Relaxed structures: CaLa2RuO6

In CaLa2RuO6, one Ru atom in 4 was replaced by Fe or Ga. All runs used one cell of 40 atoms, in which the atoms and the lattice relaxed.

CaLa2RuO6 (R-3), spin-polarized, relaxed in r2SCAN (VASP):
{"group": "R-3", "cell": {"a": 5.943, "c": 13.468}, "sites": [["Ca", "3b", 0, 0, 0.5], ["La", "6c", 0, 0, 0.2362], ["O", "18f", 0.032, 0.4145, 0.7495], ["Ru", "3a", 0, 0, 0]]}

CaLa2RuO6 (R-3), spin-polarized, relaxed in PBE (VASP):
{"group": "R-3", "cell": {"a": 5.979, "c": 13.601}, "sites": [["Ca", "3b", 0, 0, 0.5], ["La", "6c", 0, 0, 0.2331], ["O", "18f", 0.0345, 0.4141, 0.7504], ["Ru", "3a", 0, 0, 0]]}

Fe substituting for Ru in CaLa2RuO6 (R-3), 1 in 4, spin-polarized, relaxed in r2SCAN (VASP):
{"group": "R-3", "cell": {"a": 11.814, "c": 13.433}, "sites": [["Ca", "3b", 0, 0, 0.5], ["Ca", "9d", 0, 0.5, 0.5], ["Fe", "3a", 0, 0, 0], ["La", "6c", 0, 0, 0.2367], ["La", "18f", 0.0042, 0.5023, 0.7622], ["O", "18f", 0.0139, 0.8067, 0.2519], ["O", "18f", 0.0165, 0.3077, 0.2485], ["O", "18f", 0.0278, 0.8823, 0.9193], ["O", "18f", 0.0386, 0.1828, 0.4155], ["Ru", "9e", 0, 0.5, 0]]}

Fe substituting for Ru in CaLa2RuO6 (R-3), 1 in 4, spin-polarized, relaxed in PBE (VASP):
{"group": "R-3", "cell": {"a": 11.887, "c": 13.562}, "sites": [["Ca", "3b", 0, 0, 0.5], ["Ca", "9d", 0, 0.5, 0.5], ["Fe", "3a", 0, 0, 0], ["La", "6c", 0, 0, 0.2314], ["La", "18f", 0.0036, 0.5019, 0.7642], ["O", "18f", 0.0158, 0.8085, 0.2506], ["O", "18f", 0.0171, 0.3087, 0.2487], ["O", "18f", 0.0257, 0.8803, 0.9184], ["O", "18f", 0.0395, 0.1848, 0.4172], ["Ru", "9e", 0, 0.5, 0]]}

Ga substituting for Ru in CaLa2RuO6 (R-3), 1 in 4, spin-polarized, relaxed in r2SCAN (VASP):
{"group": "R-3", "cell": {"a": 11.803, "c": 13.629}, "sites": [["Ca", "3b", 0, 0, 0.5], ["Ca", "9d", 0, 0.5, 0.5], ["Ga", "3a", 0, 0, 0], ["La", "6c", 0, 0, 0.2324], ["La", "18f", 0.003, 0.4995, 0.7598], ["O", "18f", 0.0135, 0.3068, 0.2548], ["O", "18f", 0.0182, 0.808, 0.2496], ["O", "18f", 0.023, 0.8743, 0.9147], ["O", "18f", 0.0442, 0.1852, 0.4177], ["Ru", "9e", 0, 0.5, 0]]}

Ga substituting for Ru in CaLa2RuO6 (R-3), 1 in 4, spin-polarized, relaxed in PBE (VASP):
{"group": "R-3", "cell": {"a": 11.883, "c": 13.766}, "sites": [["Ca", "3b", 0, 0, 0.5], ["Ca", "9d", 0, 0.5, 0.5], ["Ga", "3a", 0, 0, 0], ["La", "6c", 0, 0, 0.2298], ["La", "18f", 0.0023, 0.4992, 0.763], ["O", "18f", 0.0152, 0.3087, 0.2537], ["O", "18f", 0.0195, 0.8096, 0.2487], ["O", "18f", 0.0211, 0.8729, 0.9135], ["O", "18f", 0.0436, 0.1861, 0.4185], ["Ru", "9e", 0, 0.5, 0]]}
